Trigonal Zr8C4N from first principles

This crystal was built from Hf8C4N (R-3m) by replacing Hf by Zr.

Method
Structure relaxed by r2SCAN in our DFT code. Relaxed separately: the hybrid HSE06 (our DFT code), PBEsol (our DFT code) and the machine-learned potential PET-MAD-S 1.6.

Computing times, on virtual CPUs of a shared AMD EPYC server
Method | k-points | One run
r2SCAN (our DFT code) | 6×6×6 | 74 s on 1 CPU
r2SCAN (VASP) | 6×6×6 | not given
PBEsol (our DFT code) | 6×6×6 | 38 s on 1 CPU
r2SCAN+SOC (our DFT code) | 6×6×6 | 74 s on 2 CPUs
HSE06 (our DFT code) | 6×6×6 | 35 s on 8 CPUs
HISS (our DFT code) | 6×6×6 | 42 s on 8 CPUs
PET-MAD-S 1.6 | n/a | under 1 s on 1 CPU
One run is the wall time to compute the 13-atom cell from scratch, at fixed geometry with those k-points, plus any analysis of its bands, orbitals and charges, which differs between methods.

The formation energy's elemental references include diamond-cubic C. HSE06 tends to make a metal's bands too wide and its moments too large, so a GGA is often nearer to measurement. The density of states is a broadened average over interpolated bands, and can be 20% or more from the value at the Fermi level itself. A review of the runs doubts the density of states, as the average over energy may be far from the value at the Fermi level itself, and can even change the other way.

Structure
data_Zr8C4N
_symmetry_space_group_name_H-M 'R-3m'
_symmetry_Int_Tables_number 166
_cell_length_a 6.643
_cell_length_b 6.643
_cell_length_c 16.151
_cell_angle_alpha 90
_cell_angle_beta 90
_cell_angle_gamma 120
loop_
_atom_site_label
_atom_site_fract_x
_atom_site_fract_y
_atom_site_fract_z
C1 0 0 0
C2 0 0.5 0
N1 0 0 0.5
Zr1 0 0 0.256
Zr2 0.1712 0.3424 0.0795

Stability
At 0 K, PET-MAD-S 1.6 finds no imaginary vibration at the zone centre.

Properties
Property | Method and value
Formation energy (eV/atom) | r2SCAN gives −1.039, HSE06 gives −1.021, PBEsol gives −0.965, PET-MAD-S 1.6 gives −1.020
Volume per atom (Å³) | r2SCAN gives 15.83, HSE06 gives 15.63, PBEsol gives 15.40, PET-MAD-S 1.6 gives 16.04
Bulk modulus (GPa) | PET-MAD-S 1.6 gives 133
Density of states within 0.4 eV of E_F (states/eV per atom) | r2SCAN gives 0.36, HSE06 gives 0.27, PBEsol gives 0.40

It has no band gap in r2SCAN, and the states at the Fermi level are mainly Zr d. It has none in HSE06 or HISS either.